Relaxed structures: InAlPSb

Biaxial strain was applied to InAlPSb in the (010) plane. Positive strain is tensile. Indices refer to the conventional cell of the ordered crystal (Pmm2). The atoms and the rest of the lattice relaxed, so that the only stress is the imposed one.

InAlPSb (Pmm2), -1.5% biaxial strain in the (010) plane, relaxed in r2SCAN (VASP):
{"group": "Pmm2", "cell": {"a": 4.149, "b": 4.329, "c": 5.949}, "sites": [["Al", "1d", 0.5, 0.5, 0.4755], ["In", "1a", 0, 0, 0.0301], ["P", "1b", 0, 0.5, 0.2677], ["Sb", "1c", 0.5, 0, 0.7268]]}

InAlPSb (Pmm2), -1.5% biaxial strain in the (010) plane, relaxed in PBE (GPAW):
{"group": "Pmm2", "cell": {"a": 4.179, "b": 4.357, "c": 5.988}, "sites": [["Al", "1d", 0.5, 0.5, 0.4758], ["In", "1a", 0, 0, 0.0299], ["P", "1b", 0, 0.5, 0.2676], ["Sb", "1c", 0.5, 0, 0.7266]]}

InAlPSb (Pmm2), -0.75% biaxial strain in the (010) plane, relaxed in r2SCAN (VASP):
{"group": "Pmm2", "cell": {"a": 4.181, "b": 4.307, "c": 5.995}, "sites": [["Al", "1d", 0.5, 0.5, 0.4747], ["In", "1a", 0, 0, 0.0286], ["P", "1b", 0, 0.5, 0.2685], ["Sb", "1c", 0.5, 0, 0.7282]]}

InAlPSb (Pmm2), -0.75% biaxial strain in the (010) plane, relaxed in PBE (GPAW):
{"group": "Pmm2", "cell": {"a": 4.211, "b": 4.334, "c": 6.033}, "sites": [["Al", "1d", 0.5, 0.5, 0.4751], ["In", "1a", 0, 0, 0.0284], ["P", "1b", 0, 0.5, 0.2684], ["Sb", "1c", 0.5, 0, 0.728]]}

InAlPSb (Pmm2), +0.75% biaxial strain in the (010) plane, relaxed in r2SCAN (VASP):
{"group": "Pmm2", "cell": {"a": 4.244, "b": 4.265, "c": 6.085}, "sites": [["Al", "1d", 0.5, 0.5, 0.4736], ["In", "1a", 0, 0, 0.0259], ["P", "1b", 0, 0.5, 0.2698], ["Sb", "1c", 0.5, 0, 0.7307]]}

InAlPSb (Pmm2), +0.75% biaxial strain in the (010) plane, relaxed in PBE (GPAW):
{"group": "Pmm2", "cell": {"a": 4.275, "b": 4.293, "c": 6.124}, "sites": [["Al", "1d", 0.5, 0.5, 0.4739], ["In", "1a", 0, 0, 0.0259], ["P", "1b", 0, 0.5, 0.2698], ["Sb", "1c", 0.5, 0, 0.7304]]}

InAlPSb (Pmm2), +1.5% biaxial strain in the (010) plane, relaxed in r2SCAN (VASP):
{"group": "Pmm2", "cell": {"a": 4.247, "b": 4.275, "c": 6.131}, "sites": [["Al", "1d", 0.5, 0.5, 0.5269], ["In", "1a", 0, 0, 0.9753], ["P", "1c", 0.5, 0, 0.7297], ["Sb", "1b", 0, 0.5, 0.2682]]}

InAlPSb (Pmm2), +1.5% biaxial strain in the (010) plane, relaxed in PBE (GPAW):
{"group": "Pmm2", "cell": {"a": 4.275, "b": 4.307, "c": 6.17}, "sites": [["Al", "1d", 0.5, 0.5, 0.5265], ["In", "1a", 0, 0, 0.9753], ["P", "1c", 0.5, 0, 0.7297], ["Sb", "1b", 0, 0.5, 0.2685]]}

InAlPSb (Pmm2), +1.5% biaxial strain in the (010) plane, other dimensions held, relaxed in r2SCAN (VASP):
{"group": "Pmm2", "cell": {"a": 4.275, "b": 4.285, "c": 6.131}, "sites": [["Al", "1d", 0.5, 0.5, 0.4738], ["In", "1a", 0, 0, 0.0254], ["P", "1b", 0, 0.5, 0.2697], ["Sb", "1c", 0.5, 0, 0.7311]]}

InAlPSb (Pmm2), +1.5% biaxial strain in the (010) plane, other dimensions held, relaxed in PBE (GPAW):
{"group": "Pmm2", "cell": {"a": 4.307, "b": 4.313, "c": 6.17}, "sites": [["Al", "1d", 0.5, 0.5, 0.4741], ["In", "1a", 0, 0, 0.0254], ["P", "1b", 0, 0.5, 0.2697], ["Sb", "1c", 0.5, 0, 0.7308]]}
